Relaxed structures: Ta2Co

In Ta2Co, one Ta atom in 16 was replaced by Na or Bi. All runs used one cell of 24 atoms, in which the atoms and the lattice relaxed.

Na substituting for Ta in Ta2Co (I4/mcm), 1 in 16, relaxed in r2SCAN:
{"group": "Imm2", "cell": {"a": 8.656, "b": 9.999, "c": 8.527}, "sites": [["Co", "8e", 0.2467, 0.3745, 0.2538], ["Co", "8e", 0.2486, 0.1242, 0.245], ["Na", "2a", 0, 0, 0.8433], ["Ta", "2a", 0, 0, 0.1667], ["Ta", "2b", 0, 0.5, 0.1611], ["Ta", "2b", 0, 0.5, 0.8358], ["Ta", "4c", 0.1572, 0.5, 0.4997], ["Ta", "4c", 0.1616, 0, 0.4982], ["Ta", "4d", 0, 0.2464, 0.6637], ["Ta", "4d", 0, 0.2484, 0.3376], ["Ta", "8e", 0.1637, 0.2554, 0.9999]]}

Na substituting for Ta in Ta2Co (I4/mcm), 1 in 16, relaxed in PBEsol:
{"group": "Imm2", "cell": {"a": 8.593, "b": 9.891, "c": 8.542}, "sites": [["Co", "8e", 0.2465, 0.3745, 0.253], ["Co", "8e", 0.25, 0.3756, 0.7459], ["Na", "2a", 0, 0, 0.8436], ["Ta", "2a", 0, 0, 0.1656], ["Ta", "2b", 0, 0.5, 0.1609], ["Ta", "2b", 0, 0.5, 0.8364], ["Ta", "4c", 0.1571, 0.5, 0.4998], ["Ta", "4c", 0.1616, 0, 0.4979], ["Ta", "4d", 0, 0.2467, 0.662], ["Ta", "4d", 0, 0.2482, 0.3385], ["Ta", "8e", 0.1634, 0.2552, 0.0004]]}

Na substituting for Ta in Ta2Co (I4/mcm), 1 in 16, relaxed in HSE06:
{"group": "Imm2", "cell": {"a": 8.625, "b": 10.081, "c": 8.459}, "sites": [["Co", "8e", 0.2462, 0.3741, 0.2552], ["Co", "8e", 0.2478, 0.1236, 0.2454], ["Na", "2a", 0, 0, 0.8404], ["Ta", "2a", 0, 0, 0.1653], ["Ta", "2b", 0, 0.5, 0.1616], ["Ta", "2b", 0, 0.5, 0.8347], ["Ta", "4c", 0.1576, 0.5, 0.5], ["Ta", "4c", 0.1616, 0, 0.4971], ["Ta", "4d", 0, 0.2458, 0.6642], ["Ta", "4d", 0, 0.2485, 0.3367], ["Ta", "8e", 0.1647, 0.255, 0.9998]]}

Na substituting for Ta in Ta2Co (I4/mcm), 1 in 16, relaxed in HSEsol:
{"group": "Imm2", "cell": {"a": 8.547, "b": 10.0, "c": 8.411}, "sites": [["Co", "8e", 0.2465, 0.3741, 0.255], ["Co", "8e", 0.2481, 0.1237, 0.2457], ["Na", "2a", 0, 0, 0.8402], ["Ta", "2a", 0, 0, 0.1638], ["Ta", "2b", 0, 0.5, 0.1615], ["Ta", "2b", 0, 0.5, 0.8349], ["Ta", "4c", 0.1574, 0.5, 0.5], ["Ta", "4c", 0.1617, 0, 0.4972], ["Ta", "4d", 0, 0.2454, 0.6641], ["Ta", "4d", 0, 0.2484, 0.337], ["Ta", "8e", 0.1646, 0.2548, 0.0001]]}

Bi substituting for Ta in Ta2Co (I4/mcm), 1 in 16, relaxed in r2SCAN:
{"group": "Imm2", "cell": {"a": 8.679, "b": 9.975, "c": 8.616}, "sites": [["Bi", "2a", 0, 0, 0.8416], ["Co", "8e", 0.2442, 0.3744, 0.2506], ["Co", "8e", 0.2494, 0.1241, 0.247], ["Ta", "2a", 0, 0, 0.1756], ["Ta", "2b", 0, 0.5, 0.1607], ["Ta", "2b", 0, 0.5, 0.8371], ["Ta", "4c", 0.1583, 0.5, 0.5018], ["Ta", "4c", 0.1622, 0, 0.4957], ["Ta", "4d", 0, 0.2526, 0.3378], ["Ta", "4d", 0, 0.2552, 0.6584], ["Ta", "8e", 0.1643, 0.2561, 0.0019]]}

Bi substituting for Ta in Ta2Co (I4/mcm), 1 in 16, relaxed in PBEsol:
{"group": "Imm2", "cell": {"a": 8.634, "b": 9.877, "c": 8.606}, "sites": [["Bi", "2a", 0, 0, 0.8416], ["Co", "8e", 0.2451, 0.3745, 0.2502], ["Co", "8e", 0.2497, 0.3757, 0.7477], ["Ta", "2a", 0, 0, 0.1739], ["Ta", "2b", 0, 0.5, 0.1603], ["Ta", "2b", 0, 0.5, 0.8372], ["Ta", "4c", 0.1578, 0.5, 0.5015], ["Ta", "4c", 0.1619, 0, 0.4954], ["Ta", "4d", 0, 0.2524, 0.338], ["Ta", "4d", 0, 0.2549, 0.6575], ["Ta", "8e", 0.1637, 0.2558, 0.0027]]}

Bi substituting for Ta in Ta2Co (I4/mcm), 1 in 16, relaxed in HSE06:
{"group": "Imm2", "cell": {"a": 8.635, "b": 10.044, "c": 8.565}, "sites": [["Bi", "2a", 0, 0, 0.8398], ["Co", "8e", 0.2447, 0.3745, 0.2519], ["Co", "8e", 0.2494, 0.1237, 0.247], ["Ta", "2a", 0, 0, 0.1764], ["Ta", "2b", 0, 0.5, 0.1612], ["Ta", "2b", 0, 0.5, 0.8362], ["Ta", "4c", 0.1592, 0.5, 0.5021], ["Ta", "4c", 0.1623, 0, 0.4939], ["Ta", "4d", 0, 0.2538, 0.3365], ["Ta", "4d", 0, 0.2548, 0.6578], ["Ta", "8e", 0.1654, 0.2561, 0.0025]]}

Bi substituting for Ta in Ta2Co (I4/mcm), 1 in 16, relaxed in HSEsol:
{"group": "Imm2", "cell": {"a": 8.57, "b": 9.959, "c": 8.508}, "sites": [["Bi", "2a", 0, 0, 0.8398], ["Co", "8e", 0.2453, 0.3747, 0.2518], ["Co", "8e", 0.2497, 0.1239, 0.2471], ["Ta", "2a", 0, 0, 0.1759], ["Ta", "2b", 0, 0.5, 0.161], ["Ta", "2b", 0, 0.5, 0.8359], ["Ta", "4c", 0.1592, 0.5, 0.5019], ["Ta", "4c", 0.1622, 0, 0.4941], ["Ta", "4d", 0, 0.2538, 0.3365], ["Ta", "4d", 0, 0.2545, 0.6578], ["Ta", "8e", 0.1649, 0.2559, 0.0027]]}
